Relaxed structures: CaY3Ni8

In CaY3Ni8, one Ni atom in 24 (site 3 of 4) was replaced by Co or Cu. All runs used one cell of 36 atoms, in which the atoms and the lattice relaxed.

CaY3Ni8 (Cm), relaxed in r2SCAN:
{"group": "Cm", "cell": {"a": 8.722, "b": 5.035, "c": 8.714, "beta": 109.52}, "sites": [["Ca", "2a", 0, 0, 0.0002], ["Ni", "2a", 0.1861, 0.5, 0.0585], ["Ni", "2a", 0.1864, 0, 0.5592], ["Ni", "2a", 0.4361, 0.5, 0.3117], ["Ni", "2a", 0.4369, 0, 0.8064], ["Ni", "4b", 0.1848, 0.2521, 0.8064], ["Ni", "4b", 0.1879, 0.2518, 0.3118], ["Y", "2a", 0.3716, 0, 0.1147], ["Y", "2a", 0.3761, 0.5, 0.6281], ["Y", "2a", 0.4977, 0, 0.4931]]}

CaY3Ni8 (Cm), relaxed in PBEsol:
{"group": "Cm", "cell": {"a": 8.657, "b": 4.997, "c": 8.65, "beta": 109.51}, "sites": [["Ca", "2a", 0.4999, 0.5, 0.9998], ["Ni", "2a", 0.1862, 0.5, 0.0587], ["Ni", "2a", 0.1864, 0, 0.5592], ["Ni", "2a", 0.4362, 0.5, 0.3117], ["Ni", "2a", 0.4367, 0, 0.8064], ["Ni", "4b", 0.1849, 0.2518, 0.8064], ["Ni", "4b", 0.1878, 0.2516, 0.3117], ["Y", "2a", 0.3717, 0, 0.115], ["Y", "2a", 0.376, 0.5, 0.6279], ["Y", "2a", 0.4978, 0, 0.4934]]}

CaY3Ni8 (Cm), relaxed in HSE06:
{"group": "Cm", "cell": {"a": 8.736, "b": 5.045, "c": 8.735, "beta": 109.47}, "sites": [["Ca", "2a", 0.4997, 0.5, 0.9992], ["Ni", "2a", 0.0633, 0.5, 0.1944], ["Ni", "2a", 0.0639, 0, 0.6875], ["Ni", "2a", 0.3137, 0.5, 0.4411], ["Ni", "2a", 0.3137, 0, 0.9412], ["Ni", "4b", 0.3118, 0.2479, 0.6876], ["Ni", "4b", 0.3156, 0.2478, 0.1944], ["Y", "2a", 0.0025, 0.5, 0.5073], ["Y", "2a", 0.1236, 0, 0.3708], ["Y", "2a", 0.1287, 0.5, 0.8863]]}

Co substituting for Ni (site 3 of 4) in CaY3Ni8 (Cm), 1 in 24, spin-polarized, relaxed in r2SCAN:
36
Lattice="2.5249 -1.4577 -8.2368 -7.5579 -4.3927 0.0086 -7.5327 4.349 0.0171" pbc="T T T"
Ca -7.541 -1.457 -8.211
Ca -2.534 -1.482 -8.22
Ni -10.055 -0.036 -7.733
Ni -5.022 -0.016 -7.742
Ni -0.013 0.008 -7.748
Y -5.041 -2.937 -7.281
Y -7.535 1.441 -7.272
Y -2.507 1.448 -7.257
Ni -7.544 -2.951 -5.655
Ni -2.513 -2.935 -5.665
Ni -6.272 -0.749 -5.656
Ni -3.777 -0.746 -5.658
Ni -1.242 -0.733 -5.663
Ni 1.255 -0.725 -5.667
Ni -5.016 1.425 -5.654
Ni -11.3 -0.761 -5.646
Ni -8.8 -0.749 -5.649
Y -5.028 -2.955 -4.173
Y -7.513 1.439 -4.165
Y -2.5 1.443 -4.17
Ni -7.54 -1.489 -3.618
Ni -2.506 -1.467 -3.626
Ni -4.989 2.88 -3.614
Y -5.025 -0.063 -3.068
Y -10.016 -0.01 -3.06
Y 0.017 -0.01 -3.051
Ni -8.829 -2.202 -1.587
Ni -6.282 -2.217 -1.584
Ni -3.786 -2.205 -1.591
Ni -12.55 -0.03 -1.565
Ni -7.541 -0.011 -1.582
Ni -2.533 0.005 -1.596
Ni -6.274 2.142 -1.574
Ni -8.779 2.156 -1.576
Co -3.767 2.175 -1.584
Ca -0.012 0.007 -0.001

Co substituting for Ni (site 3 of 4) in CaY3Ni8 (Cm), 1 in 24, spin-polarized, relaxed in PBEsol:
36
Lattice="2.4958 -1.441 -8.1481 -7.4949 -4.329 -0.0012 -7.4933 4.3262 -0.0024" pbc="T T T"
Ni -9.997 0.002 -7.673
Ni -5.002 0.001 -7.672
Ni -0.021 0.012 -7.679
Y -5.008 -2.887 -7.214
Y -2.499 1.443 -7.214
Y -7.498 1.451 -7.215
Ni -7.494 -2.896 -5.608
Ni -2.5 -2.894 -5.609
Ni -11.238 -0.717 -5.616
Ni -8.752 -0.715 -5.61
Ni -6.239 -0.717 -5.61
Ni -3.758 -0.719 -5.609
Ni -1.24 -0.717 -5.607
Ni 1.238 -0.715 -5.609
Ni -5 1.435 -5.615
Y -4.995 -2.894 -4.126
Y -7.487 1.444 -4.127
Y -2.499 1.443 -4.128
Ni -7.491 -1.445 -3.593
Ni -2.496 -1.445 -3.592
Ni -4.983 2.877 -3.59
Y -9.985 -0.003 -3.035
Y -4.991 -0.007 -3.034
Y 0.003 -0.001 -3.025
Ni -8.767 -2.162 -1.582
Ni -6.236 -2.171 -1.577
Ni -3.756 -2.17 -1.576
Ni -12.474 -0.001 -1.576
Ni -7.494 0.008 -1.578
Ni -2.513 0.018 -1.581
Ni -6.238 2.148 -1.575
Ni -8.733 2.156 -1.579
Co -3.736 2.157 -1.59
Ca -9.996 0.005 -0.002
Ca -5.004 -0.001 -0.001
Ca -0.003 0.002 -0.007

Co substituting for Ni (site 3 of 4) in CaY3Ni8 (Cm), 1 in 24, spin-polarized, relaxed in HSE06 (doubtful):
36
Lattice="2.5306 -1.461 -8.5685 -7.5373 -4.3772 0.016 -7.5151 4.3388 0.032" pbc="T T T"
Ca 2.527 -1.459 -8.566
Ca -7.517 -1.457 -8.533
Ca -2.518 -1.478 -8.549
Ni -10.018 -0.034 -7.971
Ni -5.002 -0.024 -7.987
Ni 0.009 -0.005 -8.023
Y -5.02 -2.938 -7.46
Y -2.477 1.43 -7.455
Y -7.503 1.439 -7.444
Ni -7.518 -2.94 -5.862
Ni -2.497 -2.93 -5.876
Ni -6.248 -0.75 -5.86
Ni -8.769 -0.749 -5.855
Ni -3.758 -0.748 -5.871
Ni -1.235 -0.735 -5.878
Ni 1.263 -0.729 -5.886
Ni -4.994 1.418 -5.858
Ni -11.262 -0.761 -5.842
Y -5.008 -2.948 -4.411
Y -7.488 1.433 -4.395
Y -2.494 1.44 -4.408
Ni -7.515 -1.48 -3.795
Ni -2.497 -1.468 -3.811
Ni -4.987 2.879 -3.778
Y -4.996 -0.057 -3.225
Y -9.986 -0.022 -3.209
Y 0.02 -0.011 -3.225
Ni -3.77 -2.193 -1.652
Ni -2.497 -0.013 -1.651
Co -3.762 2.172 -1.651
Ni -8.774 -2.208 -1.635
Ni -6.267 -2.2 -1.642
Ni -12.54 -0.013 -1.625
Ni -7.523 -0.015 -1.636
Ni -6.281 2.15 -1.641
Ni -8.765 2.15 -1.626

Cu substituting for Ni (site 3 of 4) in CaY3Ni8 (Cm), 1 in 24, relaxed in r2SCAN:
36
Lattice="2.5294 -1.4603 -8.2391 -7.5585 -4.3747 0.0079 -7.5491 4.3585 0.0159" pbc="T T T"
Ca -7.54 -1.46 -8.217
Ca -2.515 -1.474 -8.225
Ca 2.528 -1.459 -8.235
Ni -10.06 -0.019 -7.737
Ni -5.023 -0.012 -7.745
Ni 0.018 -0.01 -7.737
Y -5.027 -2.923 -7.282
Y -7.54 1.44 -7.274
Y -2.517 1.453 -7.261
Ni -7.55 -2.933 -5.658
Ni -2.511 -2.928 -5.666
Ni -8.811 -0.735 -5.654
Ni -6.278 -0.736 -5.658
Ni -3.778 -0.735 -5.662
Ni -1.245 -0.728 -5.666
Ni 1.259 -0.727 -5.668
Ni -5.023 1.432 -5.654
Ni -11.31 -0.741 -5.646
Y -5.034 -2.928 -4.176
Y -7.54 1.449 -4.168
Y -2.504 1.445 -4.176
Ni -7.551 -1.467 -3.62
Ni -2.515 -1.46 -3.628
Ni -5.025 2.901 -3.625
Y -10.051 0.006 -3.061
Y -5.04 -0.032 -3.069
Y 0.005 -0.003 -3.063
Ni -8.813 -2.198 -1.585
Ni -6.285 -2.199 -1.588
Ni -3.788 -2.195 -1.593
Ni -12.592 0.007 -1.574
Ni -7.552 0.003 -1.585
Ni -2.512 -0.002 -1.593
Ni -8.797 2.168 -1.58
Ni -6.311 2.168 -1.581
Cu -3.766 2.174 -1.57

Cu substituting for Ni (site 3 of 4) in CaY3Ni8 (Cm), 1 in 24, relaxed in PBEsol:
36
Lattice="2.5091 -1.4486 -8.1779 -7.5021 -4.3413 0.0069 -7.4934 4.3263 0.0138" pbc="T T T"
Ca -2.498 -1.462 -8.168
Ca -7.485 -1.447 -8.161
Ca 2.507 -1.448 -8.177
Ni -9.987 -0.017 -7.681
Ni -4.987 -0.01 -7.688
Ni 0.016 -0.009 -7.68
Y -4.991 -2.9 -7.227
Y -7.486 1.431 -7.22
Y -2.5 1.444 -7.206
Ni -7.495 -2.909 -5.617
Ni -2.493 -2.905 -5.624
Ni -11.228 -0.734 -5.607
Ni -8.746 -0.729 -5.614
Ni -6.233 -0.729 -5.618
Ni -3.751 -0.729 -5.621
Ni -1.237 -0.723 -5.624
Ni 1.25 -0.722 -5.626
Ni -4.987 1.423 -5.614
Y -4.998 -2.905 -4.143
Y -7.485 1.439 -4.136
Y -2.485 1.435 -4.144
Ni -7.496 -1.455 -3.595
Ni -2.497 -1.449 -3.602
Ni -4.987 2.879 -3.6
Y -9.978 0.007 -3.042
Y -5.004 -0.03 -3.049
Y 0.004 -0.003 -3.042
Ni -8.747 -2.18 -1.575
Ni -6.241 -2.182 -1.577
Ni -3.759 -2.177 -1.582
Ni -12.497 0.006 -1.564
Ni -7.496 0.003 -1.575
Ni -2.494 -0.002 -1.582
Ni -8.733 2.154 -1.57
Ni -6.263 2.152 -1.571
Cu -3.739 2.159 -1.559

Cu substituting for Ni (site 3 of 4) in CaY3Ni8 (Cm), 1 in 24, relaxed in HSE06:
36
Lattice="2.5414 -1.4673 -8.2688 -7.5738 -4.3925 0.0138 -7.5567 4.3629 0.0276" pbc="T T T"
Ca 2.535 -1.464 -8.261
Ca -7.548 -1.467 -8.23
Ca -2.52 -1.485 -8.244
Ni -5.023 -0.02 -7.762
Ni 0.022 -0.013 -7.757
Ni -10.068 -0.033 -7.748
Y -5.033 -2.941 -7.307
Y -7.544 1.436 -7.294
Y -2.516 1.453 -7.273
Ni -7.559 -2.953 -5.661
Ni -2.51 -2.943 -5.677
Ni -8.818 -0.746 -5.656
Ni -6.28 -0.747 -5.663
Ni -3.78 -0.746 -5.67
Ni -1.239 -0.733 -5.675
Ni 1.267 -0.731 -5.681
Ni -5.021 1.425 -5.659
Ni -11.318 -0.757 -5.646
Y -5.04 -2.953 -4.193
Y -7.537 1.449 -4.179
Y -2.501 1.444 -4.187
Ni -7.559 -1.481 -3.626
Ni -2.514 -1.469 -3.64
Ni -5.017 2.896 -3.63
Y -5.045 -0.056 -3.073
Y -10.048 0.004 -3.059
Y 0.011 -0.006 -3.063
Ni -8.831 -2.208 -1.591
Ni -6.295 -2.215 -1.593
Ni -3.796 -2.205 -1.602
Ni -12.605 -0.005 -1.569
Ni -7.562 -0.003 -1.589
Ni -2.52 -0.004 -1.605
Ni -8.803 2.167 -1.58
Ni -6.315 2.163 -1.583
Cu -3.769 2.176 -1.569
